Orthorhombic PbSnCdTe3 from first principles

PbSnCdTe3 was modelled from PbSnHgTe3 (Imm2; itself made from PbTe by substitution) by replacing Hg by Cd.

r2SCAN: meta-GGA DFT (VASP), gave the structure
PBEsol: plane-wave DFT (GPAW), relaxed for itself
PET-OMat-S: machine-learned potential, relaxed for itself

Computing times, on virtual CPUs of a shared Intel Xeon server
Method | k-points | One run
r2SCAN (VASP) | 8×8×8 | not given
PBEsol (GPAW) | 8×8×8 | 2 min on 8 CPUs
v2-sregTM (VASP) | 8×8×8 | not given
HSE06 (VASP) | 8×8×8 | not given
PET-OMat-S | n/a | under 1 s on 1 CPU
One run is the wall time to compute the 6-atom cell from scratch, at fixed geometry with those k-points, plus any analysis of its bands, orbitals and charges, which differs between methods. HSE06 (VASP) takes its exact exchange from every second k-point along each axis.

The density of states is a broadened average over interpolated bands, and can be 20% or more from the value at the Fermi level itself.

Property | Method and value
Formation energy (eV/atom) | r2SCAN gives −0.380, PBEsol gives −0.290, PET-OMat-S gives −0.328
Volume per atom (Å³) | r2SCAN gives 31.82, PBEsol gives 30.23, PET-OMat-S gives 32.47
Density of states at E_F (states/eV per atom) | r2SCAN gives 0.11, PBEsol gives 0.20

It has no band gap in r2SCAN. It has none in HSE06 either.

At 0 K, PET-OMat-S finds it unstable, with imaginary vibration at the zone centre (down to 40i cm⁻¹).

The crystal is orthorhombic (Imm2). Its primitive cell in extended XYZ format, in Å:
6
Lattice="-4.4772 0 0 0 6.3929 0 2.2386 -3.1964 -6.6703" pbc="T T T"
Sn -2.239 0 -2.234
Te -2.239 3.196 -6.524
Te -2.239 3.196 -2.374
Te 0 0 -4.36
Cd 0 3.196 -4.491
Pb 0 3.196 -0.027